Relaxed structures: Co3Pt3Cu

Shear strain was applied to Co3Pt3Cu between [001] and [010]. The strain is the decrease of the right angle between them, in hundredths of a radian. Indices refer to the conventional cell of the ordered crystal (Cm). Only the atoms relaxed in the strained cells.

Co3Pt3Cu (Cm), +2.25% shear strain between [001] and [010], spin-polarized, relaxed in PBEsol:
7
Lattice="0.3405 -1.3271 4.3255 0.3704 1.3352 4.3255 -7.7696 -0.0875 0.0021" pbc="T T T"
Co -0.065 0.002 0.031
Co -4.277 -0.044 1.204
Pt -0.82 -0.011 2.457
Pt -5.345 -0.056 3.751
Co -1.816 -0.021 4.953
Cu -6.118 -0.075 6.152
Pt -2.734 -0.033 7.41

Co3Pt3Cu (Cm), +4.5% shear strain between [001] and [010], spin-polarized, relaxed in PBEsol:
7
Lattice="0.3255 -1.3231 4.3255 0.3854 1.3392 4.3255 -7.7696 -0.175 0.0021" pbc="T T T"
Co -0.067 0.003 0.033
Co -4.275 -0.087 1.204
Pt -0.819 -0.022 2.458
Pt -5.347 -0.113 3.751
Co -1.817 -0.043 4.953
Cu -6.117 -0.15 6.15
Pt -2.735 -0.066 7.41

Co3Pt3Cu (Cm), +6.75% shear strain between [001] and [010], spin-polarized, relaxed in PBEsol:
7
Lattice="0.3106 -1.3191 4.3255 0.4003 1.3432 4.3255 -7.7696 -0.2625 0.0021" pbc="T T T"
Co -0.07 0.005 0.036
Co -4.273 -0.13 1.203
Pt -0.816 -0.033 2.459
Pt -5.349 -0.169 3.75
Co -1.817 -0.064 4.954
Cu -6.114 -0.224 6.147
Pt -2.736 -0.099 7.409
